Relaxed structures: Zr2AlSb

In Zr2AlSb, a fraction x of the Sb atoms was replaced by P. Every composition used one cell of 8 atoms with 2 of these sites, and the atoms and the lattice relaxed.

Zr2AlSb (Pmn21), relaxed in PBEsol (VASP):
{"group": "Pmn2_1", "cell": {"a": 4.077, "b": 7.244, "c": 5.596}, "sites": [["Al", "2a", 0, 0.2004, 0.8405], ["Sb", "2a", 0, 0.7057, 0.6476], ["Zr", "2a", 0, 0.0694, 0.376], ["Zr", "2a", 0, 0.58, 0.1358]]}
